Crystal record: Mn2Co4GeSb (R-3m)

The starting structure is that of MnCo2Sb (Fm-3m), with half of the Sb replaced by Ge in one ordered arrangement.

Method
We optimised the atoms and lattice with plane-wave LDA in VASP, keeping the symmetry. We then ran PBE (GPAW) and all-electron PBEsol (FLEUR) on the result. For comparison we relaxed it with the machine-learned potential PET-OMat-S.

Computing times, on virtual CPUs of a shared server
Method | k-points | One run
LDA (VASP) | 10×10×10 | not given
PBE (GPAW) | 10×10×10 | 13 min on 8 CPUs
PBEsol (FLEUR) | 10×10×10 | not given
PET-OMat-S | n/a | under 1 s on 1 CPU
One run is the wall time to compute the 8-atom cell from scratch, at fixed geometry with those k-points, plus any analysis of its bands, orbitals and charges, which differs between methods.

The density of states is a broadened average over interpolated bands, and can be 20% or more from the value at the Fermi level itself. The formation energy's elemental references include antiferromagnetic fcc Mn. The spins were started parallel, and another order may lie lower.

Structure
The crystal is trigonal (R-3m). Its primitive cell in extended XYZ format, in Å:
8
Lattice="2.0244 -3.5063 0 -2.0244 -3.5063 0 2.0244 1.1688 -6.6404" pbc="T T T"
Mn 0 -2.338 -1.707
Mn 2.024 -3.506 -4.933
Co 0 -4.675 -0.918
Co 2.024 -1.169 -5.722
Co 0 -2.338 -4.092
Co 2.024 -3.506 -2.549
Ge 2.024 -1.169 -3.32
Sb 0 0 0

Stability
At 0 K, PET-OMat-S finds no imaginary vibration in a supercell of 32 atoms.

Properties
Property | Method and value
Formation energy (eV/atom) | LDA gives −0.095, PET-OMat-S gives −0.170
Spin moment per atom (μB) | LDA gives 1.29, PBE gives 1.37, PBEsol gives 1.36
Volume per atom (Å³) | LDA gives 11.78, PET-OMat-S gives 12.69
Bulk modulus (GPa) | PET-OMat-S gives 172
Density of states at E_F (states/eV per atom) | LDA gives 0.70, PBE gives 0.36, PBEsol gives 0.41

It has no band gap in LDA, and the states at the Fermi level are mainly Co d. In Quantum ESPRESSO, LDA gives a density of states at E_F of 0.57 states/eV per atom.